NbW2Ta (Cmmm)

NbW2Ta was modelled from NbW2Mo (Cmmm; itself made from W by substitution) by replacing Mo by Ta.

The DFT code relaxed the cell in PBEsol, with the DFT code's soft PAW datasets, plane waves to 420 eV, Gaussian smearing of 0.1 eV. A copy was also relaxed with the machine-learned potential SevenNet-0.

Computing times, on virtual CPUs of a shared Intel Xeon (Granite Rapids) server
Method | k-points | One run
PBEsol | 13×13×4 | 38 s on 1 CPU
r2SCAN | 13×13×4 | 84 s on 1 CPU
SevenNet-0 | n/a | under 1 s on 1 CPU
One run is the wall time to compute the 4-atom cell from scratch, at fixed geometry with those k-points, plus any analysis of its bands, orbitals and charges, which differs between methods.

The plasma energy is the unscreened one, from the bands' slopes on the Fermi surface, which was sampled on a fine grid of its own, and not on the k-mesh. It is not the plasmon's energy, which is shifted by transitions between bands. Among metals that have been measured, Drude fits to optical data mostly come within 10% of such values for simple and noble metals. They are up to about 40% lower for transition metals and their compounds, and lower still for strongly correlated ones. The mean over directions is a root mean square. Spin-orbit coupling can matter with Ta and W: in tests on metals with 5d elements, it lowered the plasma energy by 5% typically and 17% at most. The resistivity is only the part that phonons cause in a perfect, ordered crystal, by the Boltzmann equation with harmonic phonons and no thermal expansion. In tests, half of 39 compounds measured 1.2 to 2 times PBEsol's, in part from their defects. A third measured more, carbides often several times as much, and a few somewhat less. Spin-orbit coupling is left out, and can matter with Ta or W: in tests with Ta, W, Re, Ir and Pt, leaving it out put the resistivity 4 to 36% low. The mean over directions is the inverse of the mean conductivity, and is near a polycrystal's value.

Orthorhombic, Cmmm (No. 65), with a = 3.200 Å, b = 4.538 Å, c = 9.069 Å
Nb 2c (0, 1/2, 1/2)
Ta 2b (0, 1/2, 0)
W 4k (0, 0, 0.250)

At 0 K, PBEsol finds no imaginary vibration in a supercell of 128 atoms.

Property | Method and value
Formation energy (eV/atom) | PBEsol gives −0.060, SevenNet-0 gives −0.143
Volume per atom (Å³) | PBEsol gives 16.46, SevenNet-0 gives 17.13
Resistivity from phonons at 300 K (mean over directions), in μΩ cm | PBEsol gives 6.24
Drude plasma energy (mean over directions), in eV | PBEsol gives 7.56

It has no band gap in PBEsol, and the states at the Fermi level are mainly W d, Ta d and Nb d.